Ti2Ta2Al5Ni (P4mm)

This crystal was derived from Ti2Ta2Co5Ni (P4mm; itself made from Ti4Co5Ni by substitution) by replacing Co by Al.

VASP relaxed the cell in PBEsol, with PBE PAW potentials (Al, Ti_sv, Ni, Ta_pv), a 450 eV cutoff, Gaussian smearing of 0.1 eV. A copy was also relaxed with the machine-learned potential PET-OMat-S.

Computing times, on virtual CPUs of a shared Intel Xeon server
Method | k-points | One run
PBEsol (VASP) | 11×11×3 | 2.1 min on 2 CPUs
r2SCAN (VASP) | 11×11×3 | 21 min on 1 CPU
PET-OMat-S | n/a | under 1 s on 1 CPU
One run is the wall time to compute the 10-atom cell from scratch, at fixed geometry with those k-points, plus any analysis of its bands, orbitals and charges, which differs between methods.

The cell's proportions changed by 47% as it relaxed. The properties listed below are for a state with no moment on Ni. The density of states is a broadened average over interpolated bands, and can be 20% or more from the value at the Fermi level itself.

data_Ti2Ta2Al5Ni
_symmetry_space_group_name_H-M 'P4mm'
_symmetry_Int_Tables_number 99
_cell_length_a 2.811
_cell_length_b 2.811
_cell_length_c 19.23
_cell_angle_alpha 90
_cell_angle_beta 90
_cell_angle_gamma 90
loop_
_atom_site_label
_atom_site_fract_x
_atom_site_fract_y
_atom_site_fract_z
Ti1 0.5 0.5 0.3939
Ti2 0.5 0.5 0.8202
Al1 0 0 0.9229
Al2 0 0 0.0749
Al3 0 0 0.2892
Al4 0 0 0.4984
Al5 0 0 0.7141
Ni1 0.5 0.5 0.9991
Ta1 0.5 0.5 0.1816
Ta2 0.5 0.5 0.6055

Property | Method and value
Formation energy (eV/atom) | PBEsol gives −0.396, PET-OMat-S gives −0.394
Volume per atom (Å³) | PBEsol gives 15.19, PET-OMat-S gives 15.60
Bulk modulus (GPa) | PET-OMat-S gives 133
Density of states at E_F (states/eV per atom) | PBEsol gives 0.60

It has no band gap in PBEsol, and the states at the Fermi level are mainly Ti d and Ta d. The force field EAM has no result, as it relaxes the crystal to another structure.

At 0 K, PET-OMat-S finds no imaginary vibration in a supercell of 40 atoms.